Relaxed structures: CdSiBi2

In CdSiBi2, a fraction x of the Cd atoms was replaced by Zn. Every composition used one cell of 8 atoms with 2 of these sites, and the atoms and the lattice relaxed.

ZnCdSi2Bi4 (I-4), relaxed in PBEsol:
{"group": "I-4", "cell": {"a": 6.386, "c": 12.39}, "sites": [["Bi", "8g", 0.2377, 0.2405, 0.629], ["Cd", "2a", 0, 0, 0], ["Si", "2b", 0, 0, 0.5], ["Si", "2d", 0, 0.5, 0.75], ["Zn", "2c", 0, 0.5, 0.25]]}
